Relaxed structures: ZrIrP

In ZrIrP, one Ir atom in 9 was replaced by Fe, Ni or Ru. All runs used one cell of 27 atoms, in which the atoms and the lattice relaxed.

ZrIrP (P31m), relaxed in r2SCAN:
{"group": "P31m", "cell": {"a": 6.411, "c": 3.911}, "sites": [["Ir", "3c", 0, 0.7436, 0.4996], ["P", "1a", 0, 0, 0.9995], ["P", "2b", "1/3", "2/3", 0.5004], ["Zr", "3c", 0, 0.4094, 0.0003]]}

ZrIrP (P31m), relaxed in PBEsol:
{"group": "P31m", "cell": {"a": 6.375, "c": 3.879}, "sites": [["Ir", "3c", 0, 0.7455, 0.4997], ["P", "1a", 0, 0, 0.9996], ["P", "2b", "1/3", "2/3", 0.5004], ["Zr", "3c", 0, 0.4101, 0.0002]]}

ZrIrP (P31m), relaxed in HSE06:
{"group": "P31m", "cell": {"a": 6.398, "c": 3.872}, "sites": [["Ir", "3c", 0, 0.7428, 0.5004], ["P", "1a", 0, 0, 0.0002], ["P", "2b", "1/3", "2/3", 0.4997], ["Zr", "3c", 0, 0.4099, 0.9998]]}

Fe substituting for Ir in ZrIrP (P31m), 1 in 9, spin-polarized, relaxed in r2SCAN:
27
Lattice="6.4113 0 -3.8873 3.2156 -5.5285 3.9035 -3.2156 -5.5285 -3.9035" pbc="T T T"
Ir 1.54 -5.529 -5.87
Ir 3.986 -6.935 -5.808
Ir 3.986 -4.122 -5.808
Zr 5.093 -8.799 -3.893
Zr 1.876 -7.761 -3.85
P -3.198 -5.529 -3.897
Zr -0.589 -5.529 -3.853
Zr 5.864 -5.529 -3.932
Zr 1.876 -3.296 -3.85
Zr 5.093 -2.258 -3.893
P 3.236 -5.529 -3.814
P -0.005 -7.356 -1.958
Fe 1.645 -5.529 -1.958
Ir 7.967 -5.529 -1.954
P -0.005 -3.701 -1.958
P 3.206 -9.207 -1.936
P 6.424 -7.376 -1.939
Ir 4.067 -6.949 -1.933
Ir 4.067 -4.108 -1.933
P 6.424 -3.681 -1.939
P 3.206 -1.85 -1.936
P 3.17 -5.529 -0.066
Zr 1.871 -7.784 -0.042
Zr 5.836 -5.529 0.006
Zr 1.871 -3.273 -0.042
Ir 4.012 -6.916 1.94
Ir 4.012 -4.141 1.94

Fe substituting for Ir in ZrIrP (P31m), 1 in 9, spin-polarized, relaxed in PBEsol:
27
Lattice="6.3296 0 -3.8661 3.1706 -5.5071 3.8754 -3.1706 -5.5071 -3.8754" pbc="T T T"
Ir 3.961 -6.899 -5.777
Ir 1.55 -5.507 -5.811
Ir 3.961 -4.115 -5.777
Zr 5.032 -8.762 -3.877
P -3.145 -5.507 -3.866
Zr 5.786 -5.507 -3.895
Zr 5.032 -2.252 -3.877
Zr 1.853 -7.762 -3.845
Zr -0.543 -5.507 -3.832
P 3.121 -5.507 -3.795
Zr 1.853 -3.252 -3.845
Ir 7.888 -5.507 -1.956
P 3.169 -9.18 -1.932
P 0.046 -7.296 -1.934
P 6.33 -7.35 -1.932
Ir 3.969 -6.903 -1.933
Fe 1.609 -5.507 -1.939
Ir 3.969 -4.111 -1.933
P 0.046 -3.719 -1.934
P 6.33 -3.664 -1.932
P 3.169 -1.834 -1.932
P 3.077 -5.507 -0.085
Zr 1.856 -7.783 -0.015
Zr 5.744 -5.507 -0.004
Zr 1.856 -3.231 -0.015
Ir 3.96 -6.887 1.932
Ir 3.96 -4.128 1.932

Fe substituting for Ir in ZrIrP (P31m), 1 in 9, spin-polarized, relaxed in HSE06 (doubtful):
27
Lattice="6.4261 0 -3.8758 3.217 -5.4934 3.8819 -3.217 -5.4934 -3.8819" pbc="T T T"
P 3.197 -5.493 -7.747
Ir 4.001 -6.893 -5.794
Ir 1.533 -5.493 -5.837
Ir 4.001 -4.094 -5.794
Zr 5.102 -8.736 -3.869
Zr -0.625 -5.493 -3.86
Zr 5.877 -5.493 -3.908
Zr 5.102 -2.251 -3.869
Zr 1.878 -7.696 -3.835
P 3.288 -5.493 -3.826
Zr 1.878 -3.29 -3.835
P -0.022 -7.318 -1.958
Fe 1.665 -5.493 -1.954
P -0.022 -3.668 -1.958
P 3.207 -9.136 -1.928
P 6.442 -7.327 -1.932
Ir 4.09 -6.905 -1.928
Ir 7.982 -5.493 -1.91
Ir 4.09 -4.082 -1.928
P 6.442 -3.66 -1.932
P 3.207 -1.851 -1.928
Zr 1.872 -7.705 -0.051
Zr 1.872 -3.281 -0.051
P 3.238 -5.493 -0.043
Zr 5.865 -5.493 0.007
Ir 4.006 -6.873 1.914
Ir 4.006 -4.114 1.914

Ni substituting for Ir in ZrIrP (P31m), 1 in 9, relaxed in r2SCAN:
27
Lattice="6.4067 0 -3.8793 3.2163 -5.5271 3.9005 -3.2163 -5.5271 -3.9005" pbc="T T T"
Ir 4.016 -6.952 -5.799
Ir 1.546 -5.527 -5.83
Ir 4.016 -4.102 -5.799
Zr 5.099 -8.829 -3.889
Zr 1.88 -7.769 -3.853
P -3.141 -5.527 -3.867
Zr -0.572 -5.527 -3.877
Zr 5.838 -5.527 -3.886
Zr 1.88 -3.285 -3.853
Zr 5.099 -2.225 -3.889
P 3.21 -5.527 -3.817
P 3.205 -9.205 -1.937
P 6.406 -7.374 -1.936
P 0.013 -7.341 -1.947
Ir 4.047 -6.955 -1.928
Ni 1.536 -5.527 -1.938
Ir 4.047 -4.099 -1.928
P 0.013 -3.713 -1.947
P 6.406 -3.68 -1.936
P 3.205 -1.85 -1.937
P 3.151 -5.527 -0.084
Zr 1.875 -7.8 -0.034
Zr 5.823 -5.527 0.009
Zr 1.875 -3.254 -0.034
Ir 1.573 -5.527 1.861
Ir 4.005 -6.914 1.951
Ir 4.005 -4.14 1.951

Ni substituting for Ir in ZrIrP (P31m), 1 in 9, relaxed in PBEsol:
27
Lattice="6.3708 0 -3.8537 3.191 -5.5004 3.8626 -3.191 -5.5004 -3.8626" pbc="T T T"
Ir 3.992 -6.906 -5.763
Ir 1.559 -5.5 -5.768
Ir 3.992 -4.095 -5.763
Zr 5.07 -8.772 -3.861
Zr 5.811 -5.5 -3.863
Zr 5.07 -2.229 -3.861
Zr 1.87 -7.736 -3.827
P -3.144 -5.5 -3.843
Zr -0.567 -5.5 -3.844
P 3.194 -5.5 -3.793
Zr 1.87 -3.265 -3.827
P 3.187 -9.161 -1.923
P 0.018 -7.304 -1.932
P 6.366 -7.337 -1.925
Ir 4.011 -6.907 -1.92
Ni 1.543 -5.5 -1.923
Ir 4.011 -4.093 -1.92
P 0.018 -3.697 -1.932
P 6.366 -3.664 -1.925
P 3.187 -1.84 -1.923
P 3.145 -5.5 -0.077
Zr 1.865 -7.76 -0.028
Zr 5.798 -5.5 0.003
Zr 1.865 -3.241 -0.028
Ir 3.978 -6.877 1.922
Ir 1.572 -5.5 1.869
Ir 3.978 -4.123 1.922

Ni substituting for Ir in ZrIrP (P31m), 1 in 9, relaxed in HSE06:
27
Lattice="6.4139 0 -3.8334 3.2263 -5.5169 3.8648 -3.2263 -5.5169 -3.8648" pbc="T T T"
P 3.277 -5.517 -7.587
Ir 1.446 -5.517 -5.767
Ir 4.078 -6.993 -5.728
Ir 4.078 -4.041 -5.728
Zr 5.108 -8.827 -3.814
Zr 1.874 -7.763 -3.829
Zr -0.584 -5.517 -3.829
P 3.217 -5.517 -3.822
Zr 5.852 -5.517 -3.849
Zr 1.874 -3.27 -3.829
Zr 5.108 -2.206 -3.814
P 3.203 -9.173 -1.916
P 6.418 -7.357 -1.908
P 0.017 -7.342 -1.927
Ir 4.06 -6.927 -1.912
Ni 1.523 -5.517 -1.923
Ir 4.06 -4.107 -1.912
P 0.017 -3.692 -1.927
P 6.418 -3.677 -1.908
P 3.203 -1.861 -1.916
P 3.147 -5.517 -0.108
Zr 1.874 -7.792 -0.041
Zr 5.824 -5.517 0.012
Zr 1.874 -3.242 -0.041
Ir 1.603 -5.517 1.808
Ir 3.99 -6.877 1.95
Ir 3.99 -4.157 1.95

Ru substituting for Ir in ZrIrP (P31m), 1 in 9, relaxed in r2SCAN:
27
Lattice="6.3999 0 -3.916 3.201 -5.5448 3.9178 -3.201 -5.5448 -3.9178" pbc="T T T"
Ir 3.993 -6.93 -5.864
Ir 1.586 -5.545 -5.892
Ir 3.993 -4.16 -5.864
Zr 5.832 -5.545 -3.952
Zr 5.085 -8.814 -3.924
Zr 1.883 -7.816 -3.919
Zr -0.572 -5.545 -3.895
P 3.19 -5.545 -3.894
Zr 1.883 -3.273 -3.919
Zr 5.085 -2.276 -3.924
Ir 0.85 -9.626 -1.96
P 3.208 -9.25 -1.957
P 0.002 -7.385 -1.96
P 6.408 -7.403 -1.962
Ir 4.016 -6.94 -1.956
Ru 1.637 -5.545 -1.953
Ir 7.89 -5.545 -1.953
Ir 4.016 -4.15 -1.956
P 0.002 -3.704 -1.96
P 6.408 -3.687 -1.962
P 3.208 -1.839 -1.957
Ir 0.85 -1.463 -1.96
Zr 1.884 -7.818 0.007
P 3.172 -5.545 0.031
Zr 5.809 -5.545 0.011
Zr 1.884 -3.272 0.007
P 3.196 -5.545 3.867

Ru substituting for Ir in ZrIrP (P31m), 1 in 9, relaxed in PBEsol:
27
Lattice="6.3626 0 -3.8807 3.1821 -5.5185 3.882 -3.1821 -5.5185 -3.882" pbc="T T T"
Ir 3.984 -6.913 -5.811
Ir 1.551 -5.518 -5.83
Ir 3.984 -4.124 -5.811
Zr 5.055 -8.77 -3.874
Zr 1.869 -7.789 -3.88
Zr -0.565 -5.518 -3.852
P 3.165 -5.518 -3.878
Zr 5.804 -5.518 -3.905
Zr 1.869 -3.248 -3.88
Zr 5.055 -2.267 -3.874
Ir 0.818 -9.623 -1.942
P 3.188 -9.202 -1.94
P 6.372 -7.367 -1.944
P 0.005 -7.347 -1.942
Ir 3.987 -6.896 -1.942
Ru 1.631 -5.518 -1.94
Ir 7.894 -5.518 -1.934
Ir 3.987 -4.141 -1.942
P 0.005 -3.69 -1.942
P 6.372 -3.67 -1.944
P 3.188 -1.835 -1.94
Ir 0.818 -1.414 -1.942
Zr 1.871 -7.787 -0.011
P 3.155 -5.518 0.01
Zr 5.782 -5.518 -0.008
Zr 1.871 -3.25 -0.011
P 3.18 -5.518 3.873

Ru substituting for Ir in ZrIrP (P31m), 1 in 9, relaxed in HSE06:
27
Lattice="6.3718 0 -3.8925 3.19 -5.52 3.8991 -3.19 -5.52 -3.8991" pbc="T T T"
Ir 1.599 -5.52 -5.872
Ir 3.962 -6.884 -5.823
Ir 3.962 -4.156 -5.823
Zr 5.062 -8.775 -3.91
Zr 1.873 -7.775 -3.9
Zr -0.574 -5.52 -3.887
P 3.189 -5.52 -3.86
Zr 5.815 -5.52 -3.93
Zr 1.873 -3.265 -3.9
Zr 5.062 -2.265 -3.91
Ir 0.854 -9.562 -1.951
P -0.001 -7.35 -1.951
P -0.001 -3.69 -1.951
Ir 0.854 -1.478 -1.951
P 3.193 -9.207 -1.945
P 6.379 -7.369 -1.947
Ir 3.997 -6.912 -1.944
Ru 1.629 -5.52 -1.947
Ir 7.84 -5.52 -1.944
Ir 3.997 -4.128 -1.944
P 6.379 -3.671 -1.947
P 3.193 -1.833 -1.945
Zr 1.878 -7.782 0.019
P 3.153 -5.52 0.043
Zr 5.783 -5.52 0.026
Zr 1.878 -3.258 0.019
P 3.184 -5.52 3.828
